Relaxed structures: Al2SiO5

Hydrostatic pressure was applied to Al2SiO5. The atoms and the lattice relaxed at each pressure.

Al2SiO5 (P-1), at 1.5 GPa, relaxed in r2SCAN (VASP):
{"group": "P-1", "cell": {"a": 5.553, "b": 7.104, "c": 7.832, "alpha": 105.99, "beta": 90.03, "gamma": 101.11}, "sites": [["Al", "2i", 0.0497, 0.7031, 0.3013], ["Al", "2i", 0.1639, 0.1112, 0.9167], ["Al", "2i", 0.3596, 0.9007, 0.6135], ["Al", "2i", 0.4579, 0.3245, 0.704], ["O", "2i", 0.046, 0.7244, 0.5453], ["O", "2i", 0.0639, 0.7163, 0.0645], ["O", "2i", 0.1289, 0.1089, 0.1467], ["O", "2i", 0.18, 0.1216, 0.684], ["O", "2i", 0.244, 0.4981, 0.7683], ["O", "2i", 0.2443, 0.5012, 0.2744], ["O", "2i", 0.3337, 0.8919, 0.8477], ["O", "2i", 0.3607, 0.8793, 0.3688], ["O", "2i", 0.4296, 0.2829, 0.4459], ["O", "2i", 0.4649, 0.2916, 0.9462], ["Si", "2i", 0.1893, 0.2914, 0.3318], ["Si", "2i", 0.2935, 0.7035, 0.935]]}

Al2SiO5 (P-1), at 1.5 GPa, relaxed in PBEsol (VASP):
{"group": "P-1", "cell": {"a": 5.571, "b": 7.122, "c": 7.857, "alpha": 106.0, "beta": 90.05, "gamma": 101.1}, "sites": [["Al", "2i", 0.0496, 0.7033, 0.3014], ["Al", "2i", 0.1644, 0.1115, 0.9169], ["Al", "2i", 0.3599, 0.9008, 0.6136], ["Al", "2i", 0.4581, 0.3249, 0.704], ["O", "2i", 0.047, 0.7243, 0.5452], ["O", "2i", 0.0628, 0.7158, 0.0645], ["O", "2i", 0.1286, 0.1079, 0.1466], ["O", "2i", 0.18, 0.1216, 0.6838], ["O", "2i", 0.2435, 0.4982, 0.7674], ["O", "2i", 0.2438, 0.5011, 0.2737], ["O", "2i", 0.3346, 0.8928, 0.848], ["O", "2i", 0.3605, 0.8794, 0.3687], ["O", "2i", 0.4301, 0.2834, 0.4462], ["O", "2i", 0.4649, 0.2924, 0.9461], ["Si", "2i", 0.1888, 0.2912, 0.3317], ["Si", "2i", 0.2931, 0.7035, 0.9349]]}

Al2SiO5 (P-1), at 3 GPa, relaxed in r2SCAN (VASP):
{"group": "P-1", "cell": {"a": 5.539, "b": 7.086, "c": 7.813, "alpha": 105.99, "beta": 90.06, "gamma": 101.1}, "sites": [["Al", "2i", 0.0497, 0.7031, 0.3013], ["Al", "2i", 0.1638, 0.1111, 0.9166], ["Al", "2i", 0.3595, 0.9007, 0.6135], ["Al", "2i", 0.458, 0.3245, 0.704], ["O", "2i", 0.0465, 0.7238, 0.5453], ["O", "2i", 0.0633, 0.7157, 0.0642], ["O", "2i", 0.1291, 0.1083, 0.1468], ["O", "2i", 0.1796, 0.1213, 0.6834], ["O", "2i", 0.2439, 0.4983, 0.7676], ["O", "2i", 0.2441, 0.501, 0.2736], ["O", "2i", 0.3343, 0.8924, 0.8479], ["O", "2i", 0.3605, 0.8797, 0.3685], ["O", "2i", 0.4303, 0.2835, 0.4462], ["O", "2i", 0.4645, 0.2921, 0.9462], ["Si", "2i", 0.1893, 0.2915, 0.3318], ["Si", "2i", 0.2936, 0.7034, 0.935]]}

Al2SiO5 (P-1), at 3 GPa, relaxed in PBEsol (VASP):
{"group": "P-1", "cell": {"a": 5.555, "b": 7.103, "c": 7.837, "alpha": 105.99, "beta": 90.09, "gamma": 101.09}, "sites": [["Al", "2i", 0.0496, 0.7033, 0.3014], ["Al", "2i", 0.1643, 0.1115, 0.9169], ["Al", "2i", 0.3599, 0.9009, 0.6136], ["Al", "2i", 0.4581, 0.325, 0.704], ["O", "2i", 0.0475, 0.7237, 0.5452], ["O", "2i", 0.0621, 0.7151, 0.0641], ["O", "2i", 0.1289, 0.1073, 0.1468], ["O", "2i", 0.1795, 0.1211, 0.6832], ["O", "2i", 0.2435, 0.4984, 0.7666], ["O", "2i", 0.2436, 0.501, 0.2728], ["O", "2i", 0.3353, 0.8933, 0.8483], ["O", "2i", 0.3603, 0.8799, 0.3683], ["O", "2i", 0.4307, 0.2841, 0.4465], ["O", "2i", 0.4645, 0.2931, 0.9461], ["Si", "2i", 0.1888, 0.2914, 0.3318], ["Si", "2i", 0.2931, 0.7034, 0.9349]]}

Al2SiO5 (P-1), at 4.5 GPa, relaxed in r2SCAN (VASP):
{"group": "P-1", "cell": {"a": 5.525, "b": 7.068, "c": 7.796, "alpha": 105.98, "beta": 90.1, "gamma": 101.09}, "sites": [["Al", "2i", 0.0496, 0.7031, 0.3013], ["Al", "2i", 0.1637, 0.1111, 0.9166], ["Al", "2i", 0.3595, 0.9007, 0.6135], ["Al", "2i", 0.458, 0.3245, 0.704], ["O", "2i", 0.0469, 0.7233, 0.5454], ["O", "2i", 0.0626, 0.7151, 0.0639], ["O", "2i", 0.1294, 0.1078, 0.1469], ["O", "2i", 0.1791, 0.1209, 0.6829], ["O", "2i", 0.2439, 0.4984, 0.767], ["O", "2i", 0.244, 0.5009, 0.2729], ["O", "2i", 0.3349, 0.8928, 0.8482], ["O", "2i", 0.3603, 0.8801, 0.3682], ["O", "2i", 0.4309, 0.2841, 0.4466], ["O", "2i", 0.4642, 0.2927, 0.9461], ["Si", "2i", 0.1894, 0.2916, 0.3319], ["Si", "2i", 0.2936, 0.7032, 0.9349]]}

Al2SiO5 (P-1), at 4.5 GPa, relaxed in PBEsol (VASP):
{"group": "P-1", "cell": {"a": 5.541, "b": 7.084, "c": 7.818, "alpha": 105.98, "beta": 90.12, "gamma": 101.08}, "sites": [["Al", "2i", 0.0496, 0.7033, 0.3013], ["Al", "2i", 0.1643, 0.1115, 0.9168], ["Al", "2i", 0.3599, 0.9009, 0.6136], ["Al", "2i", 0.4581, 0.325, 0.704], ["O", "2i", 0.048, 0.723, 0.5452], ["O", "2i", 0.0614, 0.7144, 0.0638], ["O", "2i", 0.1292, 0.1067, 0.1469], ["O", "2i", 0.179, 0.1207, 0.6826], ["O", "2i", 0.2434, 0.5008, 0.272], ["O", "2i", 0.2434, 0.4985, 0.7659], ["O", "2i", 0.336, 0.8938, 0.8486], ["O", "2i", 0.3601, 0.8803, 0.368], ["O", "2i", 0.4314, 0.2848, 0.4469], ["O", "2i", 0.4642, 0.2937, 0.9461], ["Si", "2i", 0.1889, 0.2915, 0.3318], ["Si", "2i", 0.2932, 0.7032, 0.9348]]}
